Relaxed structures: LaZrBr2

Biaxial strain was applied to a sheet of LaZrBr2 in its plane. Positive strain is tensile. Only the atoms relaxed in the strained cells.

A sheet of LaZrBr2, relaxed in PBE (VASP):
4
Lattice="3.7654 0 0 -1.8827 3.2609 0 0 0 19.6915" pbc="T T F"
Br 0 2.174 6.515
La 0 0 8.651
Zr 1.883 1.087 11.398
Br 0 2.174 13.193

A sheet of LaZrBr2, +1.2% biaxial strain in its plane, relaxed in PBE (VASP):
4
Lattice="3.8109 0 0 -1.9054 3.3003 0 0 0 19.6915" pbc="T T F"
Br 0 2.2 6.543
La 0 0 8.657
Zr 1.905 1.1 11.391
Br 0 2.2 13.167

A sheet of LaZrBr2, +2.4% biaxial strain in its plane, relaxed in PBE (VASP):
4
Lattice="3.8561 0 0 -1.928 3.3395 0 0 0 19.6915" pbc="T T F"
Br 0 2.226 6.572
La 0 0 8.662
Zr 1.928 1.113 11.384
Br 0 2.226 13.14

A sheet of LaZrBr2, +3.6% biaxial strain in its plane, relaxed in PBE (VASP):
4
Lattice="3.9013 0 0 -1.9506 3.3786 0 0 0 19.6915" pbc="T T F"
Br 0 2.252 6.599
La 0 0 8.666
Zr 1.951 1.126 11.378
Br 0 2.252 13.114
